Orthorhombic Al5N4As from first principles

The starting structure is that of AlN (F-43m), with 1/5 of the N replaced by As in one ordered arrangement.

How was it computed?
r2SCAN: meta-GGA DFT, gave the structure
HSE06: hybrid DFT, relaxed for itself
PBEsol: plane-wave DFT, relaxed for itself
PET-OMat-S: machine-learned potential, relaxed for itself

Computing times, on virtual CPUs of a shared AMD EPYC server
Method | k-points | One run
r2SCAN | 10×10×10 | 2 min on 1 CPU
PBEsol | 10×10×10 | 86 s on 1 CPU
r2SCAN+rVV10 | 10×10×10 | 75 s on 1 CPU
HSE06 | 10×10×10 | 57 s on 12 CPUs
HISS | 10×10×10 | 53 s on 12 CPUs
PET-OMat-S | n/a | under 1 s on 1 CPU
One run is the wall time to compute the 10-atom cell from scratch, at fixed geometry with those k-points, plus any analysis of its bands, orbitals and charges, which differs between methods.

HSE06 tends to make a metal's bands too wide and its moments too large, so a GGA is often nearer to measurement. The density of states is a broadened average over interpolated bands, and can be 20% or more from the value at the Fermi level itself.

Where are the atoms?
{"space_group": "Imm2 (No. 44)", "abc_angstrom": [3.195, 16.783, 4.524], "angles": [90, 90, 90], "sites": [["N", "4d", 0, 0.3866, 0.7531], ["N", "4d", 0, 0.2072, 0.7598], ["Al", "4d", 0, 0.1215, 0.0281], ["Al", "4d", 0, 0.2987, 0.0197], ["Al", "2b", 0.5, 0, 0.3683], ["As", "2a", 0, 0, 0.7602]]}

What does the calculation predict?
Formation energy (eV/atom): r2SCAN gives −1.194, HSE06 gives −1.092, PBEsol gives −1.068, PET-OMat-S gives −1.065
Volume per atom (Å³): r2SCAN gives 12.13, HSE06 gives 12.09, PBEsol gives 12.14, PET-OMat-S gives 12.36
Bulk modulus (GPa): PBEsol gives 128, PET-OMat-S gives 147
Density of states at E_F (states/eV per atom): r2SCAN gives 0.09, HSE06 gives 0.08, PBEsol gives 0.09
Highest phonon at Γ (cm⁻¹): r2SCAN gives 759, PBEsol gives 727, PET-OMat-S gives 713

It has no band gap in r2SCAN. It has none in HSE06 or HISS either.

What is known of its stability?
At 0 K, r2SCAN finds no imaginary vibration at the zone centre.